Relaxed structures: LaFeSi

In LaFeSi, one Fe atom in 8 was replaced by Co or Ni. All runs used one cell of 24 atoms, in which the atoms and the lattice relaxed.

Co substituting for Fe in LaFeSi (P4/nmm), 1 in 8, relaxed in PBE (Quantum ESPRESSO):
{"group": "I-4m2", "cell": {"a": 8.151, "c": 14.523}, "sites": [["Co", "2a", 0, 0, 0], ["Fe", "2b", 0, 0, 0.5], ["Fe", "4f", 0, 0.5, 0.5013], ["Fe", "8g", 0.2486, 0.2486, 0], ["La", "8i", 0, 0.249, 0.6545], ["La", "8i", 0, 0.2506, 0.1543], ["Si", "8i", 0, 0.2506, 0.9218], ["Si", "8i", 0, 0.251, 0.4238]]}

Ni substituting for Fe in LaFeSi (P4/nmm), 1 in 8, relaxed in PBE (Quantum ESPRESSO):
{"group": "I-4m2", "cell": {"a": 8.133, "c": 14.579}, "sites": [["Fe", "2b", 0, 0, 0.5], ["Fe", "4f", 0, 0.5, 0.5024], ["Fe", "8g", 0.2472, 0.2472, 0], ["La", "8i", 0, 0.2466, 0.6554], ["La", "8i", 0, 0.2521, 0.1544], ["Ni", "2a", 0, 0, 0], ["Si", "8i", 0, 0.252, 0.4247], ["Si", "8i", 0, 0.2537, 0.919]]}
